Crystal record: Sn6S3TeSe2 (Cm)

Sn6S3TeSe2 was modelled from Ge2STe (Cm; itself made from GeTe by substitution) by replacing Ge by Sn, then replacing 66.7% of the Te by Se in an ordered pattern.

How was it computed?
Structure relaxed by PBEsol in our DFT code. Relaxed separately: the hybrid HSE06 (VASP).

Computing times, on virtual CPUs of a shared AMD EPYC server
Method | k-points | One run
PBEsol (our DFT code) | 4×4×4 | 60 s on 1 CPU
r2SCAN (our DFT code) | 4×4×4 | 57 s on 1 CPU
HSE06 (VASP) | 2×2×2 | not given
One run is the wall time to compute the 12-atom cell from scratch, at fixed geometry with those k-points, plus any analysis of its bands, orbitals and charges, which differs between methods. Semilocal runs correct the energies, forces and stresses of HSE06 (VASP) for a coarse k-mesh, and a single run's time leaves them out.

The relaxed crystal lies within 0.1 Å of the higher symmetry C2/m. In a test of crystals so near a higher symmetry, about one in twenty had stopped over 1 meV per atom short of its minimum. Spin-orbit coupling is left out of the properties listed below, though the crystal holds Te. The formation energy's elemental references include the S8 molecule. The HSE06 k-mesh is coarse, which can put its gap about 0.1 eV off.

What does the calculation predict?
Method | Band gap (eV) | Formation energy (eV/atom) | Volume per atom (Å³)
PBEsol | 0.00 | −0.422 | 25.65
HSE06 | 0.39 | −0.327 | 28.02

It has no band gap in PBEsol. BLYP in the program VASP disagrees on the volume per atom, giving 31.98 Å³. mBEEF in the program VASP has no result, as its relaxation didn't settle in 14 steps. The hybrid HSE06 in our DFT code has no result, as its relaxation didn't settle in 14 steps.

What is known of its stability?
The polar vibrations of monochalcogenides of Ge, Sn or Pb are sensitive to the pseudopotential, the basis and, with a narrow gap or none, the k-mesh. Under one functional, two programs can differ on them by tens of cm⁻¹, and even on whether the cell is stable, so a difference between methods needn't come from the functional. At 0 K, PBEsol finds a vibration that is very soft or unstable. Its PBEsol energy of mixing from Sn2STe and Sn2SSe in the Cm structure is +6 meV/atom.

Where are the atoms?
The crystal is monoclinic (Cm). Its primitive cell in fractional coordinates:
a, b, c = 7.211, 7.247, 7.247 Å; α, β, γ = 120.26°, 99.7°, 99.7°
S 0.2461 0.7405 0.725
S 0.2461 0.0584 0.4072
S 0.2456 0.4004 0.0671
Sn 0.0085 0.9908 0.0021
Sn 0.0085 0.3354 0.6575
Sn 0.0139 0.6475 0.3142
Sn 0.4783 0.4695 0.4799
Sn 0.4783 0.8132 0.1362
Sn 0.4749 0.1547 0.8213
Se 0.7458 0.2309 0.2358
Se 0.7458 0.5692 0.8976
Te 0.7455 0.9004 0.5671